Computed properties of Ba2Sr2Ti2Te7Se (P1)

Ba2Sr2Ti2Te7Se was modelled from BaSrTiSe4 (P21/m) by replacing 87.5% of the Se by Te in an ordered pattern.

Structure relaxed by HSE06 in our DFT code. Also run on that structure: G0W0@r2SCAN (VASP). Relaxed separately: r2SCAN (our DFT code).

Computing times, on virtual CPUs of a shared AMD EPYC server
Method | k-points | One run
HSE06 (our DFT code) | 2×2×2 | 98 s on 2 CPUs
r2SCAN (our DFT code) | 4×4×3 | 2.9 min on 2 CPUs
GLLB-SC (GPAW) | 4×4×3 | not given
G0W0@r2SCAN (VASP) | 2×2×2 | not given
evGW0@r2SCAN (VASP) | 2×2×1 | not given
One run is the wall time to compute the 14-atom cell from scratch, at fixed geometry with those k-points, plus any analysis of its bands, orbitals and charges, which differs between methods. Semilocal runs correct the energies, forces and stresses of HSE06 (our DFT code) for a coarse k-mesh, and a single run's time leaves them out.

The G0W0@r2SCAN gap is rough, as its basis and k-mesh aren't fully converged. Spin-orbit coupling is left out of the properties listed below, though the crystal holds Te. The HSE06 k-mesh is coarse, which can put its gap about 0.05 eV off.

The crystal is triclinic, P1 (No. 1), with a = 7.541 Å, b = 7.549 Å, c = 9.429 Å, α = 107.8°, β = 90.0°, γ = 92.5°. Its sites are Ti (0.257, 0.279, 0.191), (0.752, 0.729, 0.810); Te (0.262, 0.089, 0.915), (0.737, 0.906, 0.088), (0.253, 0.084, 0.374), (0.749, 0.923, 0.627), (0.996, 0.506, 0.241), (0.004, 0.497, 0.759), (0.487, 0.486, 0.744); Se (0.502, 0.496, 0.248); Sr (0.283, 0.726, 0.056), (0.716, 0.276, 0.954); Ba (0.262, 0.752, 0.561), (0.739, 0.252, 0.432).

Property | Method and value
Band gap (eV) | HSE06 gives 1.91, G0W0@r2SCAN gives 2.38, r2SCAN gives 1.43
Formation energy (eV/atom) | HSE06 gives −1.488, r2SCAN gives −1.545
Volume per atom (Å³) | HSE06 gives 36.46, r2SCAN gives 36.72
Harmonic-mean electron mass (m_e) | r2SCAN gives 1.643

In HSE06 the gap is direct. The self-consistent evGW0@r2SCAN in the program VASP gives a band gap of 2.54 eV. PBEsol in our DFT code disagrees on the harmonic-mean electron mass, giving 1.054 m_e.

At 0 K, HSE06 finds no imaginary vibration at the zone centre.